Orthorhombic Ba2NbPbO6 from first principles

Ba2NbPbO6 was modelled from Ba2TiPbO6 (Amm2; itself made from BaTiO3 by substitution) by replacing Ti by Nb.

How was it computed?
Our DFT code relaxed the cell in r2SCAN, with our DFT code's soft PAW datasets, plane waves to 500 eV, Gaussian smearing of 0.1 eV. A copy was also relaxed with PBE (our DFT code) and the machine-learned potential MACE-MPA-0.

Computing times, on virtual CPUs of a shared Intel Xeon (Granite Rapids) server
Method | k-points | One run
r2SCAN (our DFT code) | 4×8×8 | 80 s on 1 CPU
r2SCAN (VASP) | 4×8×8 | not given
PBE (our DFT code) | 4×8×8 | 80 s on 1 CPU
MACE-MPA-0 | n/a | under 1 s on 1 CPU
One run is the wall time to compute the 10-atom cell from scratch, at fixed geometry with those k-points, plus any analysis of its bands, orbitals and charges, which differs between methods.

A machine-learned potential finds that this structure, once disturbed, distorts and gains at least 15 meV per atom. The density of states is a broadened average over interpolated bands, and can be 20% or more from the value at the Fermi level itself. The orbitals' densities at the program's own Fermi level add up to more than the r2SCAN density of states. Two such values in three are over 10% too low, and some by half.

Where are the atoms?
Orthorhombic, Amm2 (No. 38), with a = 8.431 Å, b = 6.165 Å, c = 6.268 Å
O 4d (0, 0.267, 0.228), 4c (0.216, 0, 0.450), 4e (1/2, 0.250, 0.254)
Nb 2a (0, 0, 0.538)
Ba 4c (0.261, 0, 0.025)
Pb 2b (1/2, 0, 0.506)

What does the calculation predict?
Property | r2SCAN | PBE | MACE-MPA-0
Formation energy (eV/atom) | −2.595 | −2.357 | −2.471
Volume per atom (Å³) | 16.29 | 16.92 | 16.87
Density of states at E_F (states/eV per atom) | 0.05 | 0.06 | n/a

It has no band gap in r2SCAN, and the states at the Fermi level are mainly O p and Pb s.

What is known of its stability?
At 0 K, MACE-MPA-0 finds almost no stiffness against one strain.